Relaxed structures: HgSiN2

In HgSiN2 at 2.5 GPa, every Hg atom was replaced by Be, Cu or Ge. Each began in the structure of HgSiN2, and the atoms and the lattice relaxed at 2.5 GPa within its symmetry.

BeSiN2 (Pna21), at 2.5 GPa, relaxed in PBE (VASP):
{"group": "Pna2_1", "cell": {"a": 4.983, "b": 5.753, "c": 4.684}, "sites": [["Be", "4a", 0.083, 0.6252, 0.9984], ["N", "4a", 0.0798, 0.123, 0.3732], ["N", "4a", 0.0838, 0.6271, 0.3766], ["Si", "4a", 0.0854, 0.1251, 0.9978]]}

CuSiN2 (Pna21), at 2.5 GPa, spin-polarized, relaxed in PBE (VASP):
{"group": "Pna2_1", "cell": {"a": 5.149, "b": 6.297, "c": 5.04}, "sites": [["Cu", "4a", 0.0822, 0.6295, 0.9991], ["N", "4a", 0.0565, 0.0958, 0.3429], ["N", "4a", 0.0955, 0.6489, 0.4054], ["Si", "4a", 0.0784, 0.1246, 0.9987]]}

GeSiN2 (Ima2), at 2.5 GPa, relaxed in PBE (VASP):
{"group": "Ima2", "cell": {"a": 5.339, "b": 7.175, "c": 4.798}, "sites": [["Ge", "4b", 0.25, 0.612, 0.3062], ["N", "4a", 0, 0, 0.0971], ["N", "4b", 0.25, 0.1436, 0.6], ["Si", "4b", 0.25, 0.1321, 0.2428]]}
